Relaxed structures: Hf5NbC6

Biaxial strain was applied to Hf5NbC6 in the (001) plane. Positive strain is tensile. Indices refer to the conventional cell of the ordered crystal (C2/m). On the cubic axes of the simpler crystal in which Nb and Hf aren't told apart, (001) is of the type {111}. The atoms and the rest of the lattice relaxed, so that the only stress is the imposed one.

Hf5NbC6 (C2/m), relaxed in PBE (VASP):
{"group": "C2/m", "cell": {"a": 16.959, "b": 3.264, "c": 5.653, "beta": 109.42}, "sites": [["C", "4i", 0.0812, 0.5, 0.2441], ["C", "4i", 0.0818, 0, 0.7531], ["C", "4i", 0.25, 0, 0.2505], ["Hf", "2d", 0, 0.5, 0.5], ["Hf", "4i", 0.1658, 0, 0.4983], ["Hf", "4i", 0.1666, 0.5, 0.0006], ["Nb", "2a", 0, 0, 0]]}

Hf5NbC6 (C2/m), -2% biaxial strain in the (001) plane, relaxed in r2SCAN (VASP):
{"group": "C2/m", "cell": {"a": 16.578, "b": 3.191, "c": 5.677, "beta": 108.88}, "sites": [["C", "4i", 0.0814, 0.5, 0.2443], ["C", "4i", 0.0819, 0, 0.7527], ["C", "4i", 0.25, 0.5, 0.7494], ["Hf", "2d", 0, 0.5, 0.5], ["Hf", "4i", 0.166, 0, 0.4985], ["Hf", "4i", 0.1666, 0.5, 0.0005], ["Nb", "2a", 0, 0, 0]]}

Hf5NbC6 (C2/m), -2% biaxial strain in the (001) plane, relaxed in PBE (VASP):
{"group": "C2/m", "cell": {"a": 16.62, "b": 3.199, "c": 5.694, "beta": 108.87}, "sites": [["C", "4i", 0.0812, 0.5, 0.2438], ["C", "4i", 0.0818, 0, 0.753], ["C", "4i", 0.25, 0.5, 0.7494], ["Hf", "2d", 0, 0.5, 0.5], ["Hf", "4i", 0.1659, 0, 0.4984], ["Hf", "4i", 0.1665, 0.5, 0.0005], ["Nb", "2a", 0, 0, 0]]}

Hf5NbC6 (C2/m), -1% biaxial strain in the (001) plane, relaxed in r2SCAN (VASP):
{"group": "C2/m", "cell": {"a": 16.748, "b": 3.223, "c": 5.658, "beta": 109.15}, "sites": [["C", "4i", 0.0814, 0.5, 0.2445], ["C", "4i", 0.0819, 0, 0.7528], ["C", "4i", 0.25, 0, 0.2505], ["Hf", "2d", 0, 0.5, 0.5], ["Hf", "4i", 0.166, 0, 0.4985], ["Hf", "4i", 0.1666, 0.5, 0.0005], ["Nb", "2a", 0, 0, 0]]}

Hf5NbC6 (C2/m), -1% biaxial strain in the (001) plane, relaxed in PBE (VASP):
{"group": "C2/m", "cell": {"a": 16.79, "b": 3.231, "c": 5.673, "beta": 109.14}, "sites": [["C", "4i", 0.0812, 0.5, 0.2439], ["C", "4i", 0.0818, 0, 0.753], ["C", "4i", 0.25, 0, 0.2506], ["Hf", "2d", 0, 0.5, 0.5], ["Hf", "4i", 0.1659, 0, 0.4983], ["Hf", "4i", 0.1665, 0.5, 0.0005], ["Nb", "2a", 0, 0, 0]]}

Hf5NbC6 (C2/m), +1% biaxial strain in the (001) plane, relaxed in r2SCAN (VASP):
{"group": "C2/m", "cell": {"a": 16.997, "b": 3.288, "c": 5.621, "beta": 108.83}, "sites": [["C", "4i", 0.0814, 0.5, 0.9179], ["C", "4i", 0.0819, 0, 0.4108], ["C", "4i", 0.2499, 0, 0.2495], ["Hf", "2d", 0, 0.5, 0.5], ["Hf", "4i", 0.1659, 0, 0.8335], ["Hf", "4i", 0.1667, 0.5, 0.3327], ["Nb", "2a", 0, 0, 0]]}

Hf5NbC6 (C2/m), +1% biaxial strain in the (001) plane, relaxed in PBE (VASP):
{"group": "C2/m", "cell": {"a": 17.038, "b": 3.296, "c": 5.634, "beta": 108.82}, "sites": [["C", "4i", 0.0812, 0.5, 0.9181], ["C", "4i", 0.0818, 0, 0.4103], ["C", "4i", 0.2499, 0, 0.2495], ["Hf", "2d", 0, 0.5, 0.5], ["Hf", "4i", 0.1658, 0, 0.8334], ["Hf", "4i", 0.1667, 0.5, 0.3326], ["Nb", "2a", 0, 0, 0]]}

Hf5NbC6 (C2/m), +2% biaxial strain in the (001) plane, relaxed in r2SCAN (VASP):
{"group": "C2/m", "cell": {"a": 17.069, "b": 3.321, "c": 5.604, "beta": 108.16}, "sites": [["C", "4i", 0.0814, 0.5, 0.9177], ["C", "4i", 0.0818, 0, 0.4106], ["C", "4i", 0.2499, 0, 0.2495], ["Hf", "2d", 0, 0.5, 0.5], ["Hf", "4i", 0.1659, 0, 0.8335], ["Hf", "4i", 0.1668, 0.5, 0.3328], ["Nb", "2a", 0, 0, 0]]}

Hf5NbC6 (C2/m), +2% biaxial strain in the (001) plane, relaxed in PBE (VASP):
{"group": "C2/m", "cell": {"a": 17.107, "b": 3.329, "c": 5.615, "beta": 108.13}, "sites": [["C", "4i", 0.0812, 0.5, 0.9179], ["C", "4i", 0.0817, 0, 0.4102], ["C", "4i", 0.2499, 0, 0.2495], ["Hf", "2d", 0, 0.5, 0.5], ["Hf", "4i", 0.1657, 0, 0.8334], ["Hf", "4i", 0.1667, 0.5, 0.3326], ["Nb", "2a", 0, 0, 0]]}

Hf5NbC6 (C2/m), +2% biaxial strain in the (001) plane, other dimensions held, relaxed in r2SCAN (VASP):
{"group": "C2/m", "cell": {"a": 17.133, "b": 3.321, "c": 5.652, "beta": 108.6}, "sites": [["C", "4i", 0.0814, 0.5, 0.9179], ["C", "4i", 0.0818, 0, 0.4106], ["C", "4i", 0.2499, 0, 0.2495], ["Hf", "2d", 0, 0.5, 0.5], ["Hf", "4i", 0.1659, 0, 0.8336], ["Hf", "4i", 0.1667, 0.5, 0.3327], ["Nb", "2a", 0, 0, 0]]}

Hf5NbC6 (C2/m), +2% biaxial strain in the (001) plane, other dimensions held, relaxed in PBE (VASP):
{"group": "C2/m", "cell": {"a": 17.176, "b": 3.329, "c": 5.666, "beta": 108.61}, "sites": [["C", "4i", 0.0812, 0.5, 0.918], ["C", "4i", 0.0817, 0, 0.4102], ["C", "4i", 0.2499, 0, 0.2495], ["Hf", "2d", 0, 0.5, 0.5], ["Hf", "4i", 0.1658, 0, 0.8335], ["Hf", "4i", 0.1667, 0.5, 0.3325], ["Nb", "2a", 0, 0, 0]]}
